Relaxed structures: Te

Films of Te with (0001) faces were cut to different thicknesses. Each has the bulk's composition, and bare surfaces. The in-plane lattice was held at the bulk's, and all atoms relaxed.

The (0001) surface of Te (P3121), 6.0 Å film, relaxed in PBEsol (GPAW):
3
Lattice="4.2965 0 0 -2.1483 3.7209 0 0 0 16.9782" pbc="T T F"
Te -0.716 1.24 6.763
Te 1.432 2.481 8.489
Te 1.432 0 10.215

The (0001) surface of Te (P3121), 8.0 Å film, relaxed in PBEsol (GPAW) (doubtful):
4
Lattice="4.2965 0 0 -2.1483 3.7209 0 0 0 18.9673" pbc="T T F"
Te 3.481 1.018 6.688
Te 1.433 2.526 8.562
Te 1.393 0.022 10.405
Te -0.474 1.216 12.28

The (0001) surface of Te (P3121), 9.9 Å film, relaxed in PBEsol (GPAW):
5
Lattice="4.2965 0 0 -2.1483 3.7209 0 0 0 20.9564" pbc="T T F"
Te 3.622 1.043 6.833
Te 1.474 2.639 8.536
Te 1.473 0 10.478
Te 3.622 1.082 12.42
Te 1.473 2.678 14.123
